Relaxed structures: Ga2AlAs3

One point defect at a time was put into Ga2AlAs3: Ga-on-Al antisite; As-on-Ga antisite; As vacancy (next to 1 Al and 3 Ga). The perfect cell has 30 atoms. Its lattice was held, and the atoms relaxed.

A neutral Ga-on-Al antisite in Ga2AlAs3 (Cm), 30-atom cell, relaxed in PBE (GPAW):
30
Lattice="6.1139 -6.1068 2.8748 -6.1139 -6.1068 -2.8748 8.1519 0 -5.7496" pbc="T T T"
Ga 4.079 -8.141 -5.748
Ga 4.079 -4.072 -5.748
As 4.077 -10.187 -4.319
As 8.152 -10.177 -4.312
As -4.067 -6.107 -4.305
As 0.001 -6.107 -4.298
As 4.076 -6.107 -4.298
As 8.151 -6.107 -4.297
As 4.077 -2.027 -4.319
As 8.152 -2.037 -4.312
Ga 2.038 -10.178 -2.875
Ga 6.113 -10.179 -2.872
Al -2.035 -6.107 -2.877
Al 2.039 -6.107 -2.879
Al 6.114 -6.107 -2.878
Al 10.188 -6.107 -2.876
Ga 2.038 -2.035 -2.875
Ga 6.113 -2.035 -2.872
As -2.038 -8.133 -1.445
As 2.037 -8.134 -1.446
As 6.113 -8.133 -1.444
As -2.038 -4.08 -1.445
As 2.037 -4.08 -1.446
As 6.113 -4.081 -1.444
Ga 0.001 -8.14 0
Ga 4.075 -8.142 0
Ga 0.001 -4.073 0
Ga 4.075 -4.071 0
As 4.065 -6.107 1.445
Ga 6.113 -6.107 2.873

A neutral As-on-Ga antisite in Ga2AlAs3 (Cm), 30-atom cell, relaxed in PBE (GPAW):
30
Lattice="6.1139 -6.1068 2.8748 -6.1139 -6.1068 -2.8748 8.1519 0 -5.7496" pbc="T T T"
Ga 4.066 -8.126 -5.765
Ga 4.107 -4.069 -5.744
Ga 8.162 -4.07 -5.743
As 3.979 -10.184 -4.368
As 8.25 -10.181 -4.39
As -4.07 -6.11 -4.294
As 4.079 -6.105 -4.304
As 8.154 -6.11 -4.301
As 4.081 -2.024 -4.321
As 8.147 -2.017 -4.326
As -0.003 -6.204 -4.222
Ga 2.004 -10.179 -2.856
As 6.118 -10.186 -2.873
Al 2.063 -6.106 -2.87
Al 6.117 -6.094 -2.89
Al 10.182 -6.118 -2.886
Ga 6.117 -2.061 -2.878
Ga 2.064 -2.031 -2.863
Al -2.056 -6.111 -2.849
As 2.05 -8.125 -1.45
As -2.048 -8.143 -1.446
As 6.111 -8.052 -1.383
As -2.023 -4.081 -1.432
As 2.033 -4.08 -1.449
As 6.101 -4.092 -1.442
Ga 0.005 -8.117 -0.029
Ga 4.056 -8.14 0.026
Ga 4.064 -4.074 -0.01
As 4.064 -6.096 1.455
Al 6.113 -6.119 2.847

A neutral As vacancy (next to 1 Al and 3 Ga) in Ga2AlAs3 (Cm), 30-atom cell, spin-polarized, relaxed in PBE (GPAW):
29
Lattice="6.1139 -6.1068 2.8748 -6.1139 -6.1068 -2.8748 8.1519 0 -5.7496" pbc="T T T"
Ga 4.1 -7.859 -5.944
Ga 4.044 -4.022 -5.761
Ga 8.16 -4.108 -5.744
As 8.069 -10.181 -4.277
As -0.031 -6.086 -4.31
As 4.065 -6.066 -4.259
As 8.185 -6.125 -4.278
As 4.056 -1.999 -4.27
As 8.114 -2.036 -4.331
Ga 2.462 -10.405 -3.21
Ga 5.843 -10.146 -2.957
Al 2.003 -6.169 -2.861
Al -2.058 -6.102 -2.882
Al 6.132 -6.121 -2.864
Ga 2.016 -2.091 -2.833
Ga 6.09 -2.058 -2.808
Al 10.054 -5.926 -2.618
As 2.11 -8.298 -1.579
As 2.039 -0.011 -1.45
As -1.954 -8.148 -1.447
As 6.066 -8.127 -1.402
As -2.052 -4.063 -1.438
As 2.062 -4.141 -1.426
As 6.218 -4.115 -1.411
Al -0.006 -12.164 -0.012
Ga 0.123 -8.196 -0.015
Ga 4.013 -8.082 0.038
Ga 4.126 -4.119 0.018
As 3.964 -6.055 1.594
